Crystal record: Zr2Si3C4Ge (I-4m2)

This crystal was modelled from Sn2Si3C4Ge (I-4m2; itself made from SiC by substitution) by replacing Sn by Zr.

Method
r2SCAN: meta-GGA DFT (our DFT code), gave the structure
HSE06: hybrid DFT (our DFT code), relaxed for itself
PBEsol: plane-wave DFT (our DFT code), relaxed for itself
MACE-MPA-0: machine-learned potential, relaxed for itself

Computing times, on virtual CPUs of a shared AMD EPYC server
Method | k-points | One run
r2SCAN (our DFT code) | 8×8×8 | 69 s on 1 CPU
PBEsol (our DFT code) | 8×8×8 | 39 s on 1 CPU
revTPSS (VASP) | 8×8×8 | not given
TM (VASP) | 8×8×8 | not given
HSE06 (our DFT code) | 8×8×8 | 57 s on 8 CPUs
MACE-MPA-0 | n/a | under 1 s on 1 CPU
One run is the wall time to compute the 10-atom cell from scratch, at fixed geometry with those k-points, plus any analysis of its bands, orbitals and charges, which differs between methods.

The formation energy's elemental references include diamond-cubic C. HSE06 tends to make a metal's bands too wide and its moments too large, so a GGA is often nearer to measurement. The density of states is a broadened average over interpolated bands, and can be 20% or more from the value at the Fermi level itself.

Structure
Tetragonal, I-4m2 (No. 119), with a = 3.380 Å, c = 25.352 Å
C 4e (0, 0, 0.3984), 4e (0, 0, 0.2102)
Si 4f (1/2, 0, 0.0666), 2d (1/2, 0, 1/4)
Ge 2a (0, 0, 0)
Zr 4f (0, 1/2, 0.1562)

Stability
At 0 K, r2SCAN finds no imaginary vibration at the zone centre, though MACE-MPA-0 finds almost no stiffness against one strain. In r2SCAN it is unstable against its elements.

Properties
Property | Method and value
Formation energy (eV/atom) | r2SCAN gives 0.026, HSE06 gives 0.105, PBEsol gives 0.109, MACE-MPA-0 gives 0.096
Volume per atom (Å³) | r2SCAN gives 14.48, HSE06 gives 14.40, PBEsol gives 14.30, MACE-MPA-0 gives 14.28
Bulk modulus (GPa) | PBEsol gives 146
Density of states at E_F (states/eV per atom) | r2SCAN gives 0.14, HSE06 gives 0.12, PBEsol gives 0.17
Highest phonon at Γ (cm⁻¹) | r2SCAN gives 704, HSE06 gives 728, PBEsol gives 715, MACE-MPA-0 gives 598

It has no band gap in r2SCAN. It has none in HSE06 either.